Relaxed structures: TaNi2

Hydrostatic pressure was applied to TaNi2. The atoms and the lattice relaxed at each pressure.

TaNi2 (I4/mmm), at 5 GPa, relaxed in PBEsol (VASP):
{"group": "I4/mmm", "cell": {"a": 3.112, "c": 7.749}, "sites": [["Ni", "4e", 0, 0, 0.3328], ["Ta", "2a", 0, 0, 0]]}

TaNi2 (I4/mmm), at 10 GPa, relaxed in PBEsol (VASP):
{"group": "I4/mmm", "cell": {"a": 3.092, "c": 7.707}, "sites": [["Ni", "4e", 0, 0, 0.3324], ["Ta", "2a", 0, 0, 0]]}

TaNi2 (I4/mmm), at 15 GPa, relaxed in PBEsol (VASP):
{"group": "I4/mmm", "cell": {"a": 3.073, "c": 7.669}, "sites": [["Ni", "4e", 0, 0, 0.332], ["Ta", "2a", 0, 0, 0]]}
